Computed properties of HfSnSe3Te (Cm)

The starting structure is that of HfSe2 (P-3m1), with 1/2 of the Hf replaced by Sn and 1/4 of the Se replaced by Te in one ordered arrangement.

How was it computed?
PBE+D3(BJ): plane-wave DFT (GPAW), gave the structure

Computing times, on virtual CPUs of a shared server
Method | k-points | One run
PBE+D3(BJ) (GPAW) | 9×6×9 | 3 min on 8 CPUs
One run is the wall time to compute the 6-atom cell from scratch, at fixed geometry with those k-points, plus any analysis of its bands, orbitals and charges, which differs between methods.

The density of states is a broadened average over interpolated bands, and can be 20% or more from the value at the Fermi level itself.

Where are the atoms?
The crystal is monoclinic (Cm). Its primitive cell in POSCAR format:
HfSnSe3Te
1.0
0 3.742 0
-3.0951 0 6.1566
7.0783 -1.871 -0.234
Se Sn Te Hf
3 1 1 1
Direct
0.1317 0.7982 0.2634
0.3782 0.7281 0.7565
0.6263 0.2942 0.2525
0.497 0.5086 0.994
0.8546 0.169 0.7093
0.0121 0.0019 0.0243

What does the calculation predict?
Property | PBE+D3(BJ)
Formation energy (eV/atom) | −0.715
Volume per atom (Å³) | 26.73
Density of states at E_F (states/eV per atom) | 0.28

It has no band gap in PBE+D3(BJ), and the states at the Fermi level are mainly Se p and Te p.